Relaxed structures: Zr6CoSe2

One point defect at a time was put into Zr6CoSe2: Zr vacancy (11-fold site); Zr vacancy (14-fold site); Co-on-Zr antisite (14-fold site). The perfect cell has 27 atoms. Its lattice was held, and the atoms relaxed.

Zr6CoSe2 (P31m), relaxed in r2SCAN:
{"group": "P31m", "cell": {"a": 7.492, "c": 3.58}, "sites": [["Co", "1a", 0, 0, 0.0002], ["Se", "2b", "1/3", "2/3", 0.5002], ["Zr", "3c", 0, 0.4152, 0.9999], ["Zr", "3c", 0, 0.7557, 0.4999]]}

A neutral Zr vacancy (11-fold site) in Zr6CoSe2 (P31m), 27-atom cell, relaxed in r2SCAN:
26
Lattice="7.4919 0 3.5798 -3.746 6.4882 3.5798 -3.746 -6.4882 3.5798" pbc="T T T"
Zr -1.843 0 1.803
Co 0.027 0 3.546
Co 7.412 0 3.545
Zr -1.553 -2.607 3.58
Zr 3.13 0 3.619
Zr -1.553 2.607 3.58
Zr -2.773 -4.929 5.278
Zr -2.773 4.929 5.278
Se 0.006 -4.306 5.352
Se -3.75 -2.186 5.393
Se 3.754 -2.176 5.37
Zr 0.906 -1.558 5.392
Zr 0.906 1.558 5.392
Se -3.75 2.186 5.393
Se 3.754 2.176 5.37
Se 0.006 4.306 5.352
Zr -1.88 0 5.451
Zr 3.131 0 7.138
Zr 2.203 -3.796 7.158
Zr -1.524 -2.747 7.162
Co -0.068 0 7.213
Zr -1.524 2.747 7.162
Zr 2.203 3.796 7.158
Zr -1.94 0 8.853
Zr 0.935 -1.567 9.012
Zr 0.935 1.567 9.012

A neutral Zr vacancy (11-fold site) in Zr6CoSe2 (P31m), 27-atom cell, relaxed in PBEsol:
26
Lattice="7.418 0 3.5327 -3.709 6.4242 3.5327 -3.709 -6.4242 3.5327" pbc="T T T"
Zr -1.833 0 1.779
Zr -1.54 -2.586 3.536
Co 0.021 0 3.503
Co 7.331 0 3.498
Zr -1.54 2.586 3.536
Zr 3.099 0 3.566
Zr -2.743 -4.869 5.208
Zr -2.743 4.869 5.208
Se 0.007 -4.267 5.273
Se -3.711 -2.164 5.332
Se 3.716 -2.151 5.3
Zr 0.903 -1.553 5.319
Zr 0.903 1.553 5.319
Se -3.711 2.164 5.332
Se 3.716 2.151 5.3
Se 0.007 4.267 5.273
Zr -1.88 0 5.389
Zr 2.179 -3.753 7.062
Zr -1.507 -2.726 7.066
Co -0.052 0 7.117
Zr 3.102 0 7.051
Zr -1.507 2.726 7.066
Zr 2.179 3.753 7.062
Zr -1.933 0 8.727
Zr 0.936 -1.562 8.895
Zr 0.936 1.562 8.895

A neutral Zr vacancy (14-fold site) in Zr6CoSe2 (P31m), 27-atom cell, relaxed in r2SCAN (doubtful: the result may have an error that comes from the set-up or the analysis):
26
Lattice="7.4919 0 3.5798 -3.746 6.4882 3.5798 -3.746 -6.4882 3.5798" pbc="T T T"
Zr 0.923 -1.564 1.753
Zr 0.923 1.564 1.753
Zr -1.82 0 1.86
Zr 3.185 0 3.542
Co 7.352 0 3.523
Zr -1.554 -2.694 3.586
Co 0.078 0 3.574
Zr -1.554 2.694 3.586
Zr -1.824 0 5.3
Se 0.015 -4.326 5.377
Se -3.748 -2.185 5.377
Se 3.751 -2.162 5.354
Zr 0.923 -1.566 5.402
Zr 0.923 1.566 5.402
Se -3.748 2.185 5.377
Se 3.751 2.162 5.354
Se 0.015 4.326 5.377
Zr 2.202 -3.832 7.135
Zr 2.202 3.832 7.135
Zr -1.543 -2.647 7.175
Zr -4.291 0 7.204
Co -0.145 0 7.23
Zr 3.086 0 7.16
Zr -1.543 2.647 7.175
Zr 0.889 -1.566 8.953
Zr 0.889 1.566 8.953

A neutral Zr vacancy (14-fold site) in Zr6CoSe2 (P31m), 27-atom cell, relaxed in PBEsol (doubtful: the result may have an error that comes from the set-up or the analysis):
26
Lattice="7.418 0 3.5327 -3.709 6.4242 3.5327 -3.709 -6.4242 3.5327" pbc="T T T"
Zr 0.921 -1.558 1.732
Zr 0.921 1.558 1.732
Zr -1.813 0 1.832
Zr -1.539 -2.67 3.541
Co 0.064 0 3.532
Zr 3.157 0 3.493
Co 7.277 0 3.479
Zr -1.539 2.67 3.541
Zr -1.819 0 5.236
Se 0.022 -4.29 5.303
Se -3.714 -2.162 5.307
Se 3.715 -2.143 5.285
Zr 0.919 -1.564 5.33
Zr 0.919 1.564 5.33
Se 3.715 2.143 5.285
Se -3.714 2.162 5.307
Se 0.022 4.29 5.303
Zr 2.179 -3.786 7.051
Zr -1.526 -2.635 7.068
Zr -4.252 0 7.104
Co -0.14 0 7.129
Zr 3.052 0 7.069
Zr -1.526 2.635 7.068
Zr 2.179 3.786 7.051
Zr 0.881 -1.558 8.834
Zr 0.881 1.558 8.834

A neutral Co-on-Zr antisite (14-fold site) in Zr6CoSe2 (P31m), 27-atom cell, spin-polarized, relaxed in r2SCAN (doubtful):
27
Lattice="7.4919 0 3.5798 -3.746 6.4882 3.5798 -3.746 -6.4882 3.5798" pbc="T T T"
Co -0.007 0 0.032
Zr 0.918 -1.589 1.807
Zr -1.832 0 1.807
Zr 0.918 1.589 1.807
Zr 3.196 0 3.514
Zr -1.593 -2.683 3.582
Co 0.023 0 3.578
Zr -1.593 2.683 3.582
Zr -1.838 0 5.349
Se -0.039 -4.298 5.381
Se -3.781 -2.164 5.377
Se 3.742 -2.176 5.352
Zr 0.93 -1.589 5.356
Zr 0.93 1.589 5.356
Se -3.781 2.164 5.377
Se 3.742 2.176 5.352
Se -0.039 4.298 5.381
Zr 2.169 -3.87 7.115
Co -0.01 0 7.125
Zr 3.09 0 7.144
Zr 2.169 3.87 7.115
Zr -1.591 -2.589 7.205
Zr -4.322 0 7.235
Zr -1.591 2.589 7.205
Zr 0.876 -1.56 8.947
Zr 0.876 1.56 8.947
Co -1.562 0 8.956

A neutral Co-on-Zr antisite (14-fold site) in Zr6CoSe2 (P31m), 27-atom cell, spin-polarized, relaxed in PBEsol (doubtful: the result may have an error that comes from the set-up or the analysis):
27
Lattice="7.418 0 3.5327 -3.709 6.4242 3.5327 -3.709 -6.4242 3.5327" pbc="T T T"
Co -0.02 0 0.064
Zr 0.923 -1.583 1.793
Zr -1.831 0 1.813
Zr 0.923 1.583 1.793
Zr 3.209 0 3.448
Zr -1.588 -2.661 3.539
Co 0.029 0 3.532
Zr -1.588 2.661 3.539
Se -0.029 -4.25 5.316
Se 3.701 -2.167 5.276
Se -3.757 -2.146 5.31
Zr 0.932 -1.587 5.275
Zr -1.842 0 5.255
Zr 0.932 1.587 5.275
Se -3.757 2.146 5.31
Se 3.701 2.167 5.276
Se -0.029 4.25 5.316
Zr 2.149 -3.851 7.03
Co -0.01 0 6.993
Zr 3.047 0 7.049
Zr 2.149 3.851 7.03
Zr -1.585 -2.53 7.103
Zr -1.585 2.53 7.103
Zr -4.261 0 7.159
Zr 0.85 -1.534 8.828
Co -1.512 0 8.823
Zr 0.85 1.534 8.828
